Relaxed structures: Rh5In6

The amount of Pb in Rh5In6 was varied, by putting it in place of one In atom (12-fold site) in cells of 22 and 11 atoms. In each cell the atoms and the lattice relaxed.

Rh5In6 (Immm), relaxed in PBEsol:
{"group": "Immm", "cell": {"a": 4.521, "b": 6.224, "c": 13.556}, "sites": [["In", "4h", 0, 0.2374, 0.5], ["In", "8l", 0, 0.2569, 0.1626], ["Rh", "2a", 0, 0, 0], ["Rh", "4i", 0, 0, 0.3277], ["Rh", "4j", 0, 0.5, 0.3372]]}

Rh5In6 (Immm), relaxed in HISS:
{"group": "Immm", "cell": {"a": 4.515, "b": 6.211, "c": 13.561}, "sites": [["In", "4h", 0, 0.2383, 0.5], ["In", "8l", 0, 0.2563, 0.1636], ["Rh", "2a", 0, 0, 0], ["Rh", "4i", 0, 0, 0.3282], ["Rh", "4j", 0, 0.5, 0.3382]]}

Rh5In6 (Immm), relaxed in HSE06:
{"group": "Immm", "cell": {"a": 4.537, "b": 6.235, "c": 13.621}, "sites": [["In", "4h", 0, 0.2383, 0.5], ["In", "8l", 0, 0.2564, 0.1634], ["Rh", "2a", 0, 0, 0], ["Rh", "4i", 0, 0, 0.3282], ["Rh", "4j", 0, 0.5, 0.338]]}

Pb substituting for In (12-fold site) in Rh5In6 (Immm), 8.33% Pb, relaxed in r2SCAN:
22
Lattice="4.549 6.2835 0 4.552 -6.2857 0 -2.2745 -3.1417 -6.8379" pbc="T T T"
In 2.296 -4.746 -4.583
Rh -0.001 -3.131 -4.603
Rh 4.553 -3.141 -4.603
In 2.275 -1.528 -4.616
In 6.826 -1.528 -4.624
In 2.255 1.543 -4.575
Rh 4.553 -6.277 -4.494
Rh 4.549 0 -4.475
Rh 2.274 -3.142 -2.363
Rh 6.828 -3.135 -2.344
In -0.019 -1.598 -2.263
In 4.571 -1.604 -2.255
In 4.552 -4.669 -2.214
Rh 2.274 0.011 -2.234
Rh 6.827 0.001 -2.235
In 4.55 1.614 -2.222
Pb 2.274 -1.682 0
In 6.825 -1.648 0
Rh 0.013 -0.017 0
Rh 4.539 -0.014 0
In 6.825 1.578 0
In 2.279 1.67 0

Pb substituting for In (12-fold site) in Rh5In6 (Immm), 8.33% Pb, relaxed in PBEsol:
22
Lattice="4.5238 6.257 0 4.5271 -6.2594 0 -2.2619 -3.1285 -6.7972" pbc="T T T"
In 2.283 -4.73 -4.563
Rh 0 -3.118 -4.577
Rh 4.527 -3.128 -4.574
In 2.263 -1.517 -4.595
In 6.789 -1.517 -4.602
In 2.244 1.533 -4.556
Rh 4.529 -6.25 -4.455
Rh 4.524 0 -4.438
Rh 2.262 -3.129 -2.36
Rh 6.791 -3.121 -2.343
In 4.527 -4.646 -2.195
In -0.018 -1.596 -2.242
In 4.545 -1.602 -2.234
Rh 2.262 0.011 -2.22
Rh 6.789 0.001 -2.223
In 4.525 1.612 -2.202
Pb 2.261 -1.679 0
In 6.788 -1.646 0
Rh 0.013 -0.017 0
Rh 4.514 -0.015 0
In 6.788 1.576 0
In 2.266 1.667 0

Pb substituting for In (12-fold site) in Rh5In6 (Immm), 8.33% Pb, relaxed in HISS:
22
Lattice="4.5316 6.2217 0 4.5286 -6.2195 0 -2.2658 -3.1108 -6.803" pbc="T T T"
In 2.285 -4.695 -4.553
Rh -0.002 -3.105 -4.594
Rh 4.531 -3.105 -4.59
In 2.265 -1.512 -4.588
In 6.795 -1.51 -4.595
In 2.243 1.525 -4.55
Rh 4.529 -6.214 -4.465
Rh 4.528 0.011 -4.454
Rh 2.262 -3.1 -2.349
Rh 6.795 -3.103 -2.338
In -0.023 -1.586 -2.253
In 4.529 -4.621 -2.208
In 4.551 -1.584 -2.25
Rh 2.264 0.005 -2.209
Rh 6.797 0.006 -2.213
In 4.53 1.599 -2.215
Pb 2.265 -1.658 0
In 6.794 -1.625 0
Rh 0.018 -0.018 0
Rh 4.515 -0.014 0
In 6.795 1.568 0
In 2.269 1.655 0

Pb substituting for In (12-fold site) in Rh5In6 (Immm), 8.33% Pb, relaxed in HSE06:
22
Lattice="4.5459 6.2582 0 4.5449 -6.2575 0 -2.273 -3.1291 -6.8277" pbc="T T T"
In 2.293 -4.725 -4.573
Rh -0.001 -3.121 -4.61
Rh 4.547 -3.125 -4.605
In 2.273 -1.521 -4.608
In 6.818 -1.519 -4.615
In 2.251 1.534 -4.569
Rh 4.545 -6.251 -4.478
Rh 4.543 0.009 -4.466
Rh 2.27 -3.12 -2.362
Rh 6.818 -3.122 -2.35
In -0.022 -1.595 -2.259
In 4.566 -1.596 -2.255
In 4.545 -4.648 -2.213
Rh 2.272 0.008 -2.218
Rh 6.819 0.004 -2.222
In 4.546 1.609 -2.22
Pb 2.272 -1.671 0
In 6.817 -1.639 0
Rh 0.017 -0.018 0
Rh 4.531 -0.016 0
In 6.817 1.577 0
In 2.277 1.665 0

Pb substituting for In (12-fold site) in Rh5In6 (Immm), 16.7% Pb, relaxed in r2SCAN:
11
Lattice="-4.5379 0 0 0 6.3453 0 2.2689 -3.1726 -6.8632" pbc="T T T"
In -2.269 -1.535 -4.646
In -2.269 1.567 -4.566
Rh 0 3.19 -4.612
Rh 0 0.01 -4.489
Rh -2.269 3.182 -2.375
Rh -2.269 0.017 -2.251
In 0 4.74 -2.297
In 0 1.638 -2.217
In -2.269 1.618 0
Pb -2.269 4.638 0
Rh 0 6.317 0

Pb substituting for In (12-fold site) in Rh5In6 (Immm), 16.7% Pb, relaxed in PBEsol:
11
Lattice="-4.5129 0 0 0 6.3225 0 2.2565 -3.1612 -6.8208" pbc="T T T"
In -2.256 -1.525 -4.622
Rh 0 3.179 -4.58
Rh 0 0.008 -4.45
In -2.256 1.557 -4.548
Rh -2.256 3.169 -2.371
In 0 4.718 -2.273
Rh -2.256 0.017 -2.24
In 0 1.636 -2.199
In -2.256 1.617 0
Pb -2.256 4.619 0
Rh 0 6.296 0

Pb substituting for In (12-fold site) in Rh5In6 (Immm), 16.7% Pb, relaxed in HISS:
11
Lattice="-4.5228 0 0 0 6.2623 0 2.2614 -3.1311 -6.8297" pbc="T T T"
In -2.261 -1.518 -4.618
Rh 0 3.142 -4.61
Rh 0 0.016 -4.468
In -2.261 1.545 -4.539
Rh -2.261 3.147 -2.362
In 0 4.676 -2.29
Rh -2.261 0.011 -2.219
In 0 1.613 -2.212
In -2.261 1.605 0
Pb -2.261 4.582 0
Rh 0 6.23 0

Pb substituting for In (12-fold site) in Rh5In6 (Immm), 16.7% Pb, relaxed in HSE06:
11
Lattice="-4.5389 0 0 0 6.2994 0 2.2694 -3.1497 -6.8582" pbc="T T T"
In -2.269 -1.526 -4.64
In -2.269 1.554 -4.56
Rh 0 3.163 -4.626
Rh 0 0.015 -4.484
Rh -2.269 3.164 -2.374
In 0 4.704 -2.298
Rh -2.269 0.014 -2.232
In 0 1.624 -2.218
In -2.269 1.612 0
Pb -2.269 4.607 0
Rh 0 6.266 0
